Relaxed structures: HfZr2CN2

One point defect at a time was put into HfZr2CN2: N vacancy (next to 3 Hf and 3 Zr); Hf vacancy. The perfect cell has 24 atoms. Its lattice was held, and the atoms relaxed.

A neutral N vacancy (next to 3 Hf and 3 Zr) in HfZr2CN2 (P3m1), 24-atom cell, relaxed in PBE (Quantum ESPRESSO):
{"group": "P3m1", "cell": {"a": 6.537, "c": 7.987}, "sites": [["C", "1b", "1/3", "2/3", 0.0062], ["C", "3d", 0.3321, 0.1661, 0.0042], ["Hf", "1c", "2/3", "1/3", 0.1655], ["Hf", "3d", 0.1707, 0.3414, 0.1627], ["N", "1c", "2/3", "1/3", 0.6623], ["N", "3d", 0.0011, 0.5005, 0.3327], ["N", "3d", 0.1661, 0.3323, 0.662], ["Zr", "1a", 0, 0, 0.8378], ["Zr", "1b", "1/3", "2/3", 0.4976], ["Zr", "3d", 0.3419, 0.1709, 0.5038], ["Zr", "3d", 0.5003, 0.0007, 0.8337]]}

A neutral Hf vacancy in HfZr2CN2 (P3m1), 24-atom cell, relaxed in PBE (Quantum ESPRESSO):
{"group": "P3m1", "cell": {"a": 6.537, "c": 7.987}, "sites": [["C", "1c", "2/3", "1/3", 0.0049], ["C", "3d", 0.1721, 0.3442, 0.9967], ["Hf", "3d", 0.0014, 0.5007, 0.1628], ["N", "1a", 0, 0, 0.6594], ["N", "1b", "1/3", "2/3", 0.3318], ["N", "3d", 0.0033, 0.5017, 0.659], ["N", "3d", 0.3493, 0.1747, 0.3477], ["Zr", "1b", "1/3", "2/3", 0.8311], ["Zr", "1c", "2/3", "1/3", 0.5068], ["Zr", "3d", 0.1628, 0.3256, 0.4895], ["Zr", "3d", 0.3263, 0.1631, 0.8447]]}
